Crystal record: Ca2Ag8BiSb (P-4m2)

Ca2Ag8BiSb was derived from CaAg4Bi (F-43m) by replacing 50% of the Bi by Sb in an ordered pattern.

Our DFT code relaxed the cell in r2SCAN, with our DFT code's soft PAW datasets, plane waves to 500 eV, Gaussian smearing of 0.1 eV. A copy was also relaxed with PBEsol (our DFT code) and the machine-learned potential MACE-MPA-0.

Computing times, on virtual CPUs of a shared AMD EPYC server
Method | k-points | One run
r2SCAN (our DFT code) | 6×6×4 | 2.3 min on 1 CPU
r2SCAN (VASP) | 6×6×4 | not given
PBEsol (our DFT code) | 6×6×4 | 84 s on 1 CPU
r2SCAN+SOC (our DFT code) | 6×6×4 | 1.8 min on 4 CPUs
HISS (our DFT code) | 6×6×4 | 1.8 min on 8 CPUs
HSE06 (our DFT code) | 6×6×4 | 88 s on 8 CPUs
MACE-MPA-0 | n/a | under 1 s on 1 CPU
One run is the wall time to compute the 12-atom cell from scratch, at fixed geometry with those k-points, plus any analysis of its bands, orbitals and charges, which differs between methods.

The density of states is a broadened average over interpolated bands, and can be 20% or more from the value at the Fermi level itself. The k-mesh alone can make changes of about 3% in the density of states, so its trend here is hardly resolved.

The crystal is tetragonal (P-4m2). Its primitive cell in extended XYZ format, in Å:
12
Lattice="5.6373 0 0 0 0 -5.6373 0 8.0096 0" pbc="T T T"
Ca 0 7.965 0
Ca 2.819 4.05 -2.819
Ag 4.221 3 0
Ag 1.402 7.005 -2.819
Ag 1.416 3 0
Ag 4.236 7.005 -2.819
Ag 0 5.01 -1.417
Ag 2.819 1.005 -4.235
Ag 0 5.01 -4.22
Ag 2.819 1.005 -1.403
Bi 0 2.002 -2.819
Sb 2.819 6.007 0

Property | r2SCAN | PBEsol | MACE-MPA-0
Formation energy (eV/atom) | −0.235 | −0.254 | −0.249
Volume per atom (Å³) | 21.21 | 20.46 | 22.03
Bulk modulus (GPa) | n/a | 82 | 56
Density of states within 0.4 eV of E_F (states/eV per atom) | 0.33 | 0.33 | n/a
Shear modulus (GPa) | n/a | 27 | 19
Debye temperature from elasticity (K) | n/a | 218 | 183
Highest phonon at Γ (cm⁻¹) | n/a | 222 | 171

It has no band gap in r2SCAN. It has none in HISS or HSE06 either.

At 0 K, PBEsol finds no imaginary vibration at the zone centre.